Relaxed structures: CaCO3

One point defect at a time was put into CaCO3: Ca vacancy; C interstitial. The perfect cell has 30 atoms. Its lattice was held, and the atoms relaxed.

CaCO3 (P-1), relaxed in r2SCAN:
{"group": "P-1", "cell": {"a": 3.839, "b": 5.015, "c": 6.525, "alpha": 95.61, "beta": 106.38, "gamma": 90.37}, "sites": [["C", "2i", 0.4934, 0.1978, 0.7489], ["Ca", "2i", 0.102, 0.3148, 0.2565], ["O", "2i", 0.2038, 0.733, 0.1099], ["O", "2i", 0.317, 0.3821, 0.6412], ["O", "2i", 0.3813, 0.9531, 0.7102]]}

CaCO3 (P-1), relaxed in PBEsol:
{"group": "P-1", "cell": {"a": 3.812, "b": 5.018, "c": 6.533, "alpha": 94.87, "beta": 106.48, "gamma": 90.66}, "sites": [["C", "2i", 0.4964, 0.1971, 0.7501], ["Ca", "2i", 0.0988, 0.318, 0.2574], ["O", "2i", 0.2004, 0.7298, 0.1077], ["O", "2i", 0.3153, 0.3801, 0.6393], ["O", "2i", 0.388, 0.9508, 0.7128]]}

CaCO3 (P-1), relaxed in r2SCAN+D3(BJ):
{"group": "P-1", "cell": {"a": 3.829, "b": 4.993, "c": 6.461, "alpha": 96.31, "beta": 105.96, "gamma": 90.21}, "sites": [["C", "2i", 0.491, 0.1979, 0.7477], ["Ca", "2i", 0.1067, 0.3128, 0.2556], ["O", "2i", 0.2037, 0.7368, 0.1112], ["O", "2i", 0.3184, 0.3857, 0.643], ["O", "2i", 0.3733, 0.9534, 0.7064]]}

A neutral Ca vacancy in CaCO3 (P-1), 30-atom cell, spin-polarized, relaxed in r2SCAN:
29
Lattice="3.8692 -5.0163 -0.0215 -2.015 0.6644 -6.22 7.6466 5.0128 -0.009" pbc="T T T"
O 6.153 -0.548 -5.587
O 2.496 -0.889 -5.515
O 6.245 4.388 -5.54
Ca 5.561 2.056 -4.826
C 3.35 -0.539 -4.651
C 7.106 -0.393 -4.719
Ca 1.758 2.187 -4.671
C -0.555 -0.437 -4.608
O 3.61 0.705 -4.526
O -0.02 0.691 -4.416
O 7.469 0.755 -4.372
O 3.73 3.55 -4.152
O 3.931 -1.403 -3.92
O 7.393 3.601 -3.863
O 5.383 1.911 -2.514
O 5.896 -2.913 -2.348
O 2.254 -0.086 -1.898
Ca 7.765 -1.445 -1.719
O 5.843 -0.099 -1.683
O 9.539 -0.079 -1.713
Ca 3.981 -1.652 -1.556
C 2.499 1.125 -1.619
C 5.963 1.173 -1.638
Ca 7.85 3.765 -1.591
O 1.841 -2.849 -1.526
C 10.092 1.044 -1.455
O 3.685 -3.965 -1.12
O 6.661 1.744 -0.732
O 3.278 1.44 -0.649

A neutral Ca vacancy in CaCO3 (P-1), 30-atom cell, spin-polarized, relaxed in PBEsol:
29
Lattice="3.8553 -5.029 -0.0605 -1.9885 0.6325 -6.2233 7.5816 4.9964 0.0034" pbc="T T T"
O 6.143 -0.721 -5.675
O 2.587 -0.94 -5.565
O 6.216 4.336 -5.587
C 7.033 -0.469 -4.768
Ca 5.511 2.115 -4.776
C 3.395 -0.557 -4.668
C -0.55 -0.452 -4.626
Ca 1.728 2.115 -4.647
O 3.616 0.7 -4.525
O 7.318 0.714 -4.456
O 0 0.67 -4.446
O 3.701 3.538 -4.092
O 3.982 -1.403 -3.908
O 7.262 3.569 -3.829
O 5.35 1.904 -2.475
O 5.858 -2.94 -2.356
O 2.233 -0.114 -1.914
O 9.444 -0.101 -1.762
O 1.841 -2.845 -1.65
Ca 7.706 -1.493 -1.734
O 5.822 -0.125 -1.685
Ca 3.972 -1.658 -1.562
C 2.481 1.095 -1.608
C 5.945 1.148 -1.618
Ca 7.779 3.745 -1.601
C 10.005 1.021 -1.512
O 3.653 -3.98 -1.142
O 6.664 1.704 -0.716
O 3.273 1.384 -0.639

A neutral Ca vacancy in CaCO3 (P-1), 30-atom cell, spin-polarized, relaxed in r2SCAN+D3(BJ):
29
Lattice="3.8528 -4.9886 0.0257 -2.0395 0.6936 -6.1771 7.6345 5.0006 0.0002" pbc="T T T"
O 6.126 -0.494 -5.489
O 6.19 4.457 -5.487
O 2.432 -0.835 -5.425
Ca 5.559 2.069 -4.781
C 3.316 -0.505 -4.582
C -0.583 -0.385 -4.573
C 7.091 -0.353 -4.629
Ca 1.755 2.205 -4.638
O 3.605 0.732 -4.469
O -0.059 0.742 -4.349
O 7.473 0.79 -4.287
O 3.72 3.556 -4.115
O 3.895 -1.379 -3.865
O 7.375 3.615 -3.864
O 5.377 1.928 -2.478
O 5.857 -2.878 -2.276
O 2.219 -0.083 -1.893
Ca 7.727 -1.423 -1.65
O 9.504 -0.065 -1.662
O 5.803 -0.09 -1.646
C 2.474 1.123 -1.606
C 5.944 1.179 -1.603
Ca 7.809 3.753 -1.584
Ca 3.944 -1.632 -1.503
O 9.449 2.174 -1.465
C 10.055 1.054 -1.389
O 3.657 -3.943 -1.051
O 6.651 1.738 -0.697
O 3.264 1.423 -0.641

A neutral C interstitial in CaCO3 (P-1), 30-atom cell, relaxed in r2SCAN:
31
Lattice="3.8692 -5.0163 -0.0215 -2.015 0.6644 -6.22 7.6466 5.0128 -0.009" pbc="T T T"
O 6.355 -0.767 -5.58
O 2.503 -0.705 -5.471
O 6.202 4.329 -5.399
C 3.42 -0.465 -4.596
C 7.179 -0.543 -4.61
Ca 1.793 2.034 -4.582
Ca 5.716 2.129 -4.589
Ca 1.787 -2.819 -4.498
C -0.535 -0.419 -4.53
O 3.788 0.727 -4.361
O 7.507 0.639 -4.282
O -0.15 0.781 -4.324
O 3.894 -1.466 -3.923
O 3.739 3.441 -3.933
O 7.589 3.615 -3.839
O 1.733 -2.798 -2.229
O 5.745 2.141 -2.184
O 5.762 -2.869 -2.14
O 9.445 -0.032 -2.06
O 2.07 -0.08 -1.936
O 5.978 -0.029 -1.683
Ca 7.759 -1.559 -1.587
C 2.399 1.092 -1.567
C 9.598 1.129 -1.624
Ca 4.065 -1.243 -1.538
C 6.276 1.199 -1.482
Ca 7.709 3.751 -1.489
O 3.33 1.247 -0.687
O 7.145 1.526 -0.604
O 3.837 -4.047 -0.494
C 10.292 1.394 -0.362

A neutral C interstitial in CaCO3 (P-1), 30-atom cell, relaxed in PBEsol:
31
Lattice="3.8553 -5.029 -0.0605 -1.9885 0.6325 -6.2233 7.5816 4.9964 0.0034" pbc="T T T"
O 6.281 -0.853 -5.615
O 2.535 -0.772 -5.515
O 6.149 4.274 -5.408
C 7.118 -0.587 -4.663
C 3.412 -0.497 -4.606
Ca 1.767 2.026 -4.563
Ca 5.66 2.109 -4.585
Ca 1.787 -2.835 -4.538
C -0.527 -0.443 -4.547
O 7.443 0.612 -4.381
O 3.74 0.711 -4.365
O -0.154 0.766 -4.336
O 3.886 -1.485 -3.906
O 3.708 3.431 -3.918
O 7.543 3.576 -3.842
O 1.7 -2.834 -2.277
O 5.73 -2.898 -2.162
O 5.709 2.116 -2.199
O 9.389 -0.084 -2.054
O 2.065 -0.104 -1.941
O 5.974 -0.058 -1.703
Ca 7.72 -1.607 -1.62
C 2.39 1.07 -1.56
C 9.537 1.093 -1.64
Ca 4.058 -1.24 -1.542
C 6.246 1.177 -1.487
Ca 7.661 3.719 -1.491
O 3.329 1.218 -0.683
O 7.092 1.521 -0.589
O 3.847 -4.111 -0.507
C 2.682 -3.607 -0.405

A neutral C interstitial in CaCO3 (P-1), 30-atom cell, relaxed in r2SCAN+D3(BJ):
31
Lattice="3.8528 -4.9886 0.0257 -2.0395 0.6936 -6.1771 7.6345 5.0006 0.0002" pbc="T T T"
O 6.364 -0.649 -5.497
O 2.426 -0.666 -5.403
O 6.182 4.336 -5.342
C 3.379 -0.438 -4.563
Ca 1.786 2.047 -4.563
Ca 5.72 2.121 -4.561
C 7.168 -0.494 -4.498
C -0.54 -0.403 -4.482
Ca 1.768 -2.8 -4.407
O 3.776 0.748 -4.351
O -0.147 0.794 -4.284
O 7.495 0.662 -4.091
O 3.859 -1.442 -3.901
O 3.721 3.426 -3.917
O 7.564 3.619 -3.779
O 5.719 -2.82 -2.093
O 1.79 -2.736 -2.139
O 5.704 2.163 -2.14
O 9.422 0.008 -2.05
O 2.045 -0.053 -1.914
O 5.894 -0.012 -1.64
C 2.371 1.121 -1.554
C 9.574 1.144 -1.56
Ca 7.715 -1.496 -1.524
Ca 4.003 -1.254 -1.512
C 6.232 1.206 -1.459
Ca 7.677 3.747 -1.454
O 3.291 1.291 -0.668
O 7.148 1.507 -0.617
O 3.795 -4.014 -0.432
C 10.214 1.344 -0.264
